Relaxed structures: Hf2Zr2CN3

In Hf2Zr2CN3, one Zr atom in 8 (next to 6 N) was replaced by Sn or Bi. All runs used one cell of 32 atoms, in which the atoms and the lattice relaxed.

Hf2Zr2CN3 (P3m1), relaxed in PBEsol (VASP):
{"group": "P3m1", "cell": {"a": 3.165, "c": 10.888}, "sites": [["C", "1a", 0, 0, 0.5027], ["Hf", "1b", "1/3", "2/3", 0.8748], ["Hf", "1c", "2/3", "1/3", 0.6239], ["N", "1a", 0, 0, 0.2457], ["N", "1a", 0, 0, 0.7542], ["N", "1a", 0, 0, 0.9969], ["Zr", "1b", "1/3", "2/3", 0.3778], ["Zr", "1c", "2/3", "1/3", 0.1239]]}

Sn substituting for Zr (next to 6 N) in Hf2Zr2CN3 (P3m1), 1 in 8, relaxed in r2SCAN (VASP):
{"group": "P3m1", "cell": {"a": 6.368, "c": 11.043}, "sites": [["C", "1c", "2/3", "1/3", 0.4963], ["C", "3d", 0.1668, 0.3335, 0.4965], ["Hf", "1a", 0, 0, 0.3754], ["Hf", "1b", "1/3", "2/3", 0.1307], ["Hf", "3d", 0.3336, 0.1668, 0.1273], ["Hf", "3d", 0.5005, 0.0009, 0.3759], ["N", "1c", "2/3", "1/3", 0.004], ["N", "1c", "2/3", "1/3", 0.2462], ["N", "1c", "2/3", "1/3", 0.7546], ["N", "3d", 0.1669, 0.3339, 0.2466], ["N", "3d", 0.1675, 0.3351, 0.7511], ["N", "3d", 0.1676, 0.3351, 0.0078], ["Sn", "1a", 0, 0, 0.8714], ["Zr", "1b", "1/3", "2/3", 0.6175], ["Zr", "3d", 0.0021, 0.501, 0.8777], ["Zr", "3d", 0.3344, 0.1672, 0.6185]]}

Sn substituting for Zr (next to 6 N) in Hf2Zr2CN3 (P3m1), 1 in 8, relaxed in PBEsol (VASP):
{"group": "P3m1", "cell": {"a": 6.335, "c": 10.956}, "sites": [["C", "1c", "2/3", "1/3", 0.4966], ["C", "3d", 0.1667, 0.3333, 0.4966], ["Hf", "1a", 0, 0, 0.3749], ["Hf", "1b", "1/3", "2/3", 0.1312], ["Hf", "3d", 0.3337, 0.1669, 0.1275], ["Hf", "3d", 0.5004, 0.0008, 0.3754], ["N", "1c", "2/3", "1/3", 0.0035], ["N", "1c", "2/3", "1/3", 0.2465], ["N", "1c", "2/3", "1/3", 0.7545], ["N", "3d", 0.1668, 0.3335, 0.247], ["N", "3d", 0.1684, 0.3367, 0.0074], ["N", "3d", 0.1684, 0.3369, 0.7506], ["Sn", "1a", 0, 0, 0.8723], ["Zr", "1b", "1/3", "2/3", 0.6179], ["Zr", "3d", 0.0018, 0.5009, 0.877], ["Zr", "3d", 0.3343, 0.1671, 0.6194]]}

Bi substituting for Zr (next to 6 N) in Hf2Zr2CN3 (P3m1), 1 in 8, relaxed in r2SCAN (VASP):
{"group": "P3m1", "cell": {"a": 6.41, "c": 11.069}, "sites": [["Bi", "1a", 0, 0, 0.8736], ["C", "1c", "2/3", "1/3", 0.4966], ["C", "3d", 0.1657, 0.3313, 0.4956], ["Hf", "1a", 0, 0, 0.3757], ["Hf", "1b", "1/3", "2/3", 0.1303], ["Hf", "3d", 0.0001, 0.5, 0.3759], ["Hf", "3d", 0.3319, 0.166, 0.1284], ["N", "1c", "2/3", "1/3", 0.004], ["N", "1c", "2/3", "1/3", 0.2456], ["N", "1c", "2/3", "1/3", 0.7551], ["N", "3d", 0.1659, 0.3317, 0.248], ["N", "3d", 0.1773, 0.3546, 0.0115], ["N", "3d", 0.1775, 0.3549, 0.7474], ["Zr", "1b", "1/3", "2/3", 0.6176], ["Zr", "3d", 0.0029, 0.5014, 0.8764], ["Zr", "3d", 0.3346, 0.1673, 0.6175]]}

Bi substituting for Zr (next to 6 N) in Hf2Zr2CN3 (P3m1), 1 in 8, relaxed in PBEsol (VASP):
{"group": "P3m1", "cell": {"a": 6.376, "c": 10.975}, "sites": [["Bi", "1a", 0, 0, 0.874], ["C", "1c", "2/3", "1/3", 0.4969], ["C", "3d", 0.1657, 0.3314, 0.4958], ["Hf", "1a", 0, 0, 0.3753], ["Hf", "1b", "1/3", "2/3", 0.1312], ["Hf", "3d", 0.333, 0.1665, 0.1285], ["Hf", "3d", 0.5, 0, 0.3753], ["N", "1c", "2/3", "1/3", 0.0034], ["N", "1c", "2/3", "1/3", 0.2462], ["N", "1c", "2/3", "1/3", 0.7549], ["N", "3d", 0.1657, 0.3314, 0.2481], ["N", "3d", 0.1768, 0.3536, 0.0108], ["N", "3d", 0.1773, 0.3546, 0.7473], ["Zr", "1b", "1/3", "2/3", 0.6173], ["Zr", "3d", 0.0032, 0.5016, 0.876], ["Zr", "3d", 0.3346, 0.1673, 0.6185]]}
